Relaxed structures: WMo3N2

One point defect at a time was put into WMo3N2: N vacancy (next to 2 Mo and 4 W); W vacancy; N interstitial. The perfect cell has 24 atoms. Its lattice was held, and the atoms relaxed.

WMo3N2 (P-4m2), relaxed in r2SCAN:
{"group": "P-4m2", "cell": {"a": 4.258, "c": 7.932}, "sites": [["Mo", "2e", 0, 0, 0.235], ["Mo", "2f", 0.5, 0.5, 0.2659], ["Mo", "2g", 0, 0.5, 0.5103], ["N", "1b", 0.5, 0.5, 0], ["N", "1d", 0, 0, 0.5], ["N", "2g", 0, 0.5, 0.2474], ["W", "2g", 0, 0.5, 0.9851]]}

WMo3N2 (P-4m2), relaxed in PBEsol:
{"group": "P-4m2", "cell": {"a": 4.194, "c": 8.082}, "sites": [["Mo", "2e", 0, 0, 0.2414], ["Mo", "2f", 0.5, 0.5, 0.2623], ["Mo", "2g", 0, 0.5, 0.494], ["N", "1b", 0.5, 0.5, 0], ["N", "1d", 0, 0, 0.5], ["N", "2g", 0, 0.5, 0.2358], ["W", "2g", 0, 0.5, 0.9788]]}

A neutral N vacancy (next to 2 Mo and 4 W) in WMo3N2 (P-4m2), 24-atom cell, relaxed in r2SCAN:
{"group": "I-42m", "cell": {"a": 6.021, "c": 15.863}, "sites": [["Mo", "4e", 0, 0, 0.1219], ["Mo", "4e", 0, 0, 0.3686], ["Mo", "8h", 0, 0.5, 0.1156], ["Mo", "8i", 0.2484, 0.2484, 0.261], ["N", "2b", 0, 0, 0.5], ["N", "4d", 0, 0.5, 0.25], ["N", "8i", 0.2497, 0.2497, 0.1283], ["W", "8i", 0.2447, 0.2447, 0.9964]]}

A neutral N vacancy (next to 2 Mo and 4 W) in WMo3N2 (P-4m2), 24-atom cell, relaxed in PBEsol:
{"group": "I-42m", "cell": {"a": 5.931, "c": 16.164}, "sites": [["Mo", "4e", 0, 0, 0.1219], ["Mo", "4e", 0, 0, 0.3708], ["Mo", "8h", 0, 0.5, 0.1177], ["Mo", "8i", 0.2491, 0.2491, 0.2587], ["N", "2b", 0, 0, 0.5], ["N", "4d", 0, 0.5, 0.25], ["N", "8i", 0.2493, 0.2493, 0.1281], ["W", "8i", 0.2446, 0.2446, 0.9981]]}

A neutral W vacancy in WMo3N2 (P-4m2), 24-atom cell, relaxed in r2SCAN:
23
Lattice="-4.2578 4.2578 0 -4.2578 -4.2578 0 4.2578 0 7.9315" pbc="T T T"
N -6.374 -2.129 0.021
N -2.142 -2.129 0.021
W -4.258 2.129 0.04
Mo 0 -0.118 1.944
N -6.387 0 1.896
N -2.129 0 1.896
Mo -4.258 0.118 1.944
Mo -2.097 -2.129 2.101
Mo -2.161 2.129 2.101
Mo -4.258 -2.129 3.825
Mo -4.258 2.129 3.803
N -4.258 -0.001 4.043
Mo -2.129 0 3.992
N 0 0.001 4.043
Mo 2.129 0 3.992
Mo -2.087 -2.129 5.89
N 0 -2.129 5.912
Mo -2.171 2.129 5.89
N 0 2.129 5.903
Mo -4.258 0.035 6.143
Mo 0 -0.035 6.143
W -2.129 0 7.763
W 2.129 0 7.763

A neutral W vacancy in WMo3N2 (P-4m2), 24-atom cell, relaxed in PBEsol:
23
Lattice="-4.1939 4.1939 0 -4.1939 -4.1939 0 4.1939 0 8.0818" pbc="T T T"
N -6.25 -2.097 0.022
N -2.138 -2.097 0.022
W -4.194 2.097 0.012
N -6.291 0 1.918
N -2.097 0 1.918
Mo 0 -0.117 2.035
Mo -4.194 0.117 2.035
Mo -2.072 -2.097 2.107
Mo -2.122 2.097 2.107
Mo -4.194 -2.097 3.928
Mo -4.194 2.097 3.908
Mo -6.291 0 4.017
Mo -2.097 0 4.017
N -4.194 -0.001 4.131
N 0 0.001 4.131
Mo -2.063 -2.097 6.035
N 0 -2.097 6.027
Mo -2.131 2.097 6.035
N 0 2.097 6.012
Mo -4.194 0.033 6.23
Mo 0 -0.033 6.23
W -2.097 0 7.919
W 2.097 0 7.919

A neutral N interstitial in WMo3N2 (P-4m2), 24-atom cell, relaxed in r2SCAN:
25
Lattice="-4.2578 4.2578 0 -4.2578 -4.2578 0 4.2578 0 7.9315" pbc="T T T"
N -2.141 -2.129 0.054
N -2.117 2.129 0.054
W -4.258 2.129 0.184
Mo 0 -0.132 1.818
Mo -4.258 0.132 1.818
N -4.258 -2.129 1.978
N -6.387 0 1.969
N -2.129 0 1.969
Mo -1.986 -2.129 2.181
Mo -2.272 2.129 2.181
Mo -4.258 2.129 3.791
N -4.258 -0.011 3.94
N 0 0.011 3.94
Mo -2.129 0 4.086
Mo 2.129 0 4.086
Mo 0 2.129 4.053
N 0 -2.129 5.783
Mo -2.116 -2.129 5.879
Mo -2.142 2.129 5.879
Mo -4.258 -0.014 6.03
Mo 0 0.014 6.03
N 0 2.129 6.126
W -2.129 0 7.794
W 2.129 0 7.794
W 0 -2.129 7.862

A neutral N interstitial in WMo3N2 (P-4m2), 24-atom cell, relaxed in PBEsol:
25
Lattice="-4.1939 4.1939 0 -4.1939 -4.1939 0 4.1939 0 8.0818" pbc="T T T"
N -2.106 -2.097 0.075
N -2.088 2.097 0.075
W -4.194 2.097 0.163
Mo 0 -0.13 1.882
Mo -4.194 0.13 1.882
N -4.194 -2.097 2.018
N -6.291 0 1.99
N -2.097 0 1.99
Mo -1.96 -2.097 2.207
Mo -2.234 2.097 2.207
Mo -4.194 2.097 3.894
N -4.194 -0.008 4.009
N 0 0.008 4.009
Mo -2.097 0 4.116
Mo 2.097 0 4.116
Mo 0 2.097 4.135
N 0 -2.097 5.912
Mo -2.069 -2.097 6.052
Mo -4.194 -0.031 6.09
Mo 0 0.031 6.09
Mo -2.125 2.097 6.052
N 0 2.097 6.225
W 0 -2.097 8.012
W -2.097 0 7.96
W 2.097 0 7.96
